Relaxed structures: Nb2CSe2

In Nb2CSe2, a fraction x of the Nb atoms was replaced by Ta. Every composition used one cell of 10 atoms with 4 of these sites, and the atoms and the lattice relaxed.

TaNb3C2Se4 (Cm), relaxed in rVV10 (our DFT code):
{"group": "Cm", "cell": {"a": 18.431, "b": 3.36, "c": 5.827, "beta": 96.02}, "sites": [["C", "2a", 0.4989, 0, 0.4961], ["C", "2a", 0.4997, 0.5, 0.0035], ["Nb", "2a", 0.0632, 0, 0.6892], ["Nb", "2a", 0.0642, 0.5, 0.187], ["Nb", "2a", 0.4368, 0, 0.8119], ["Se", "2a", 0.1629, 0.5, 0.8865], ["Se", "2a", 0.163, 0, 0.3883], ["Se", "2a", 0.3375, 0, 0.1131], ["Se", "2a", 0.3375, 0.5, 0.6122], ["Ta", "2a", 0.4363, 0.5, 0.3121]]}

TaNb3C2Se4 (Cm), relaxed in HSE06+D3(BJ) (our DFT code):
{"group": "Cm", "cell": {"a": 17.579, "b": 3.266, "c": 5.665, "beta": 96.11}, "sites": [["C", "2a", 0.0001, 0, 0.997], ["C", "2a", 0.0008, 0.5, 0.5033], ["Nb", "2a", 0.0654, 0.5, 0.1886], ["Nb", "2a", 0.4335, 0, 0.8122], ["Nb", "2a", 0.4345, 0.5, 0.3101], ["Se", "2a", 0.167, 0, 0.3884], ["Se", "2a", 0.1673, 0.5, 0.889], ["Se", "2a", 0.3325, 0.5, 0.6103], ["Se", "2a", 0.3327, 0, 0.1121], ["Ta", "2a", 0.0663, 0, 0.689]]}

TaNbCSe2 (C2/m), relaxed in rVV10 (our DFT code):
{"group": "C2/m", "cell": {"a": 18.415, "b": 3.361, "c": 5.826, "beta": 96.01}, "sites": [["C", "2a", 0, 0, 0], ["C", "2d", 0, 0.5, 0.5], ["Nb", "4i", 0.0638, 0.5, 0.1868], ["Se", "4i", 0.1624, 0.5, 0.8856], ["Se", "4i", 0.1626, 0, 0.3885], ["Ta", "4i", 0.0632, 0, 0.689]]}

TaNbCSe2 (C2/m), relaxed in BEEF-vdW (VASP):
{"group": "C2/m", "cell": {"a": 19.311, "b": 3.336, "c": 5.784, "beta": 95.66}, "sites": [["C", "2a", 0, 0, 0], ["C", "2d", 0, 0.5, 0.5], ["Nb", "4i", 0.0604, 0.5, 0.1859], ["Se", "4i", 0.1541, 0.5, 0.8829], ["Se", "4i", 0.1543, 0, 0.3853], ["Ta", "4i", 0.0601, 0, 0.6878]]}

TaNbCSe2 (C2/m), relaxed in HSE06+D3(BJ) (our DFT code):
{"group": "C2/m", "cell": {"a": 17.59, "b": 3.268, "c": 5.666, "beta": 96.13}, "sites": [["C", "2a", 0, 0, 0], ["C", "2d", 0, 0.5, 0.5], ["Nb", "4i", 0.0659, 0.5, 0.1876], ["Se", "4i", 0.1669, 0, 0.3894], ["Se", "4i", 0.167, 0.5, 0.888], ["Ta", "4i", 0.0658, 0, 0.6899]]}

Ta3NbC2Se4 (Cm), relaxed in rVV10 (our DFT code):
{"group": "Cm", "cell": {"a": 18.403, "b": 3.36, "c": 5.83, "beta": 95.99}, "sites": [["C", "2a", 0.4989, 0, 0.4958], ["C", "2a", 0.4997, 0.5, 0.0036], ["Nb", "2a", 0.0633, 0, 0.6882], ["Se", "2a", 0.1625, 0, 0.3865], ["Se", "2a", 0.1625, 0.5, 0.8875], ["Se", "2a", 0.3379, 0, 0.1122], ["Se", "2a", 0.338, 0.5, 0.6142], ["Ta", "2a", 0.0638, 0.5, 0.1879], ["Ta", "2a", 0.4362, 0.5, 0.3132], ["Ta", "2a", 0.4373, 0, 0.8108]]}

Ta3NbC2Se4 (Cm), relaxed in HSE06+D3(BJ) (our DFT code):
{"group": "Cm", "cell": {"a": 17.58, "b": 3.27, "c": 5.674, "beta": 96.12}, "sites": [["C", "2a", 0.4992, 0, 0.4964], ["C", "2a", 0.4999, 0.5, 0.0032], ["Nb", "2a", 0.0655, 0, 0.689], ["Se", "2a", 0.1668, 0.5, 0.8884], ["Se", "2a", 0.1671, 0, 0.3889], ["Se", "2a", 0.3332, 0, 0.1105], ["Se", "2a", 0.3334, 0.5, 0.6125], ["Ta", "2a", 0.0664, 0.5, 0.1891], ["Ta", "2a", 0.4337, 0.5, 0.3121], ["Ta", "2a", 0.4349, 0, 0.81]]}
